Relaxed structures: HfO2

One point defect at a time was put into strained HfO2: O vacancy; Hf vacancy; Hf interstitial. The perfect cell has 24 atoms. Its lattice was held, and the atoms relaxed.

HfO2 (P42/nmc), under +2.25% of biaxial strain in the (001) plane, relaxed in LDA (VASP):
{"group": "P4_2/nmc", "origin": 2, "cell": {"a": 3.607, "c": 5.032}, "sites": [["Hf", "2b", 0.25, 0.75, 0.75], ["O", "4d", 0.25, 0.25, 0.0472]]}

A neutral O vacancy in HfO2 (P42/nmc), under +2.25% of biaxial strain in the (001) plane, 24-atom cell, relaxed in LDA (VASP):
23
Lattice="-3.6065 -3.6065 5.0321 3.6065 -3.6065 -5.0321 3.6065 3.6065 5.0321" pbc="T T T"
O 3.607 -1.803 -1.492
O 1.818 -3.672 -1.018
Hf 3.607 -3.584 0.009
Hf 3.607 -0.023 0.009
O 0 -5.41 1.032
O 3.607 -1.803 1.02
O 0 -1.803 1.053
O 1.79 -3.614 1.501
O 1.79 0.008 1.501
O 5.424 0.008 1.501
Hf -1.786 -5.41 2.494
Hf 1.786 -5.41 2.494
Hf -1.763 -1.803 2.543
Hf 1.763 -1.803 2.543
O 3.607 -1.803 3.539
O 3.607 1.803 3.521
O -1.788 -3.541 4.014
O 1.788 -3.541 4.014
O 1.788 -0.065 4.014
Hf 3.607 -3.587 5.027
Hf 3.607 -0.02 5.027
O 0 -1.803 5.968
O 1.817 -0.008 6.533

A neutral Hf vacancy in HfO2 (P42/nmc), under +2.25% of biaxial strain in the (001) plane, 24-atom cell, spin-polarized, relaxed in LDA (VASP):
{"group": "I-4m2", "cell": {"a": 7.213, "c": 10.064}, "sites": [["Hf", "2d", 0, 0.5, 0.75], ["Hf", "4e", 0, 0, 0.2473], ["Hf", "8g", 0.247, 0.247, 0], ["O", "8i", 0, 0.2199, 0.1026], ["O", "8i", 0, 0.2416, 0.3664], ["O", "8i", 0, 0.2417, 0.6046], ["O", "8i", 0, 0.2618, 0.855]]}

A neutral Hf interstitial in HfO2 (P42/nmc), under +2.25% of biaxial strain in the (001) plane, 24-atom cell, relaxed in LDA (VASP):
{"group": "I-4m2", "cell": {"a": 7.213, "c": 10.064}, "sites": [["Hf", "2a", 0, 0, 0], ["Hf", "2c", 0, 0.5, 0.25], ["Hf", "2d", 0, 0.5, 0.75], ["Hf", "4e", 0, 0, 0.2643], ["Hf", "8g", 0.2375, 0.2375, 0.5], ["O", "8i", 0, 0.2421, 0.1323], ["O", "8i", 0, 0.2464, 0.6308], ["O", "8i", 0, 0.2578, 0.8827], ["O", "8i", 0, 0.2581, 0.3801]]}
